Tetragonal Pb2CdSnS4 from first principles

This crystal was built from Pb2CdSnS4 (P4mm; itself made from PbS by substitution) by rearranging the Sn and Pb atoms into a pattern of space group I4/mmm.

Method
VASP relaxed the cell in r2SCAN, with PBE PAW potentials (S, Cd, Sn_d, Pb_d), a 450 eV cutoff, Gaussian smearing of 0.1 eV. A copy was also relaxed with PBEsol (VASP) and the machine-learned potential PET-MAD-S 1.6.

Computing times, on virtual CPUs of a shared AMD EPYC server
Method | k-points | One run
r2SCAN (VASP) | 6×6×6 | 4.3 min on 12 CPUs
PBEsol (VASP) | 6×6×6 | 3 min on 8 CPUs
PET-MAD-S 1.6 | n/a | under 1 s on 1 CPU
One run is the wall time to compute the 16-atom cell from scratch, at fixed geometry with those k-points, plus any analysis of its bands, orbitals and charges, which differs between methods.

A machine-learned potential finds that this structure, once disturbed, distorts and gains at least 6 meV per atom. The formation energy's elemental references include the S8 molecule. The density of states is a broadened average over interpolated bands, and can be 20% or more from the value at the Fermi level itself.

Structure
data_Pb2CdSnS4
_symmetry_space_group_name_H-M 'I4/mmm'
_symmetry_Int_Tables_number 139
_cell_length_a 5.854
_cell_length_b 5.854
_cell_length_c 23.078
_cell_angle_alpha 90
_cell_angle_beta 90
_cell_angle_gamma 90
loop_
_atom_site_label
_atom_site_fract_x
_atom_site_fract_y
_atom_site_fract_z
S1 0 0.5 0.1344
S2 0 0 0.2525
S3 0 0 0
S4 0 0 0.5
Cd1 0 0.5 0.25
Sn1 0 0 0.3692
Pb1 0 0 0.1296
Pb2 0 0.5 0

Properties
Property | Method and value
Formation energy (eV/atom) | r2SCAN gives −0.588, PBEsol gives −0.498, PET-MAD-S 1.6 gives −0.618
Volume per atom (Å³) | r2SCAN gives 24.72, PBEsol gives 23.83, PET-MAD-S 1.6 gives 24.76
Density of states within 0.4 eV of E_F (states/eV per atom) | r2SCAN gives 0.05, PBEsol gives 0.08

It has no band gap in r2SCAN, and the states at the Fermi level are mainly Cd s, Pb p and S p.

Stability
At 0 K, PET-MAD-S 1.6 finds it unstable, with imaginary vibration at the zone centre (down to 109i cm⁻¹).